Relaxed structures: TiPtSi2

Films of TiPtSi2 with (100) faces were cut to different thicknesses. Each has the bulk's composition, and bare surfaces. Indices refer to the conventional cell of the ordered crystal (Pmn21). The in-plane lattice was held at the bulk's, and all atoms relaxed.

The (100) surface of TiPtSi2 (Pmn21), 4.0 Å film, relaxed in PBEsol (VASP):
8
Lattice="5.5593 0 0 0 5.0684 0 0 0 15.0128" pbc="T T F"
Si 1.449 0.628 6.434
Si 4.875 1.956 6.374
Pt 4.994 4.38 6.439
Ti 2.234 3.173 6.88
Ti 3.325 0.639 8.133
Pt 0.565 1.846 8.574
Si 4.111 3.162 8.579
Si 0.685 4.49 8.639

The (100) surface of TiPtSi2 (Pmn21), 8.1 Å film, relaxed in PBEsol (VASP):
16
Lattice="5.5593 0 0 0 5.0684 0 0 0 19.0385" pbc="T T F"
Si 1.493 0.696 6.398
Si 4.711 1.858 6.433
Pt 4.995 4.364 6.53
Ti 2.267 3.194 6.769
Ti 3.274 0.712 8.482
Si 4.028 3.213 8.505
Si 0.929 4.408 8.504
Pt 0.609 1.829 8.578
Si 1.532 0.679 10.534
Si 4.63 1.873 10.535
Pt 4.95 4.364 10.46
Ti 2.285 3.246 10.557
Ti 3.292 0.66 12.27
Pt 0.564 1.83 12.509
Si 4.066 3.23 12.641
Si 0.848 4.392 12.605
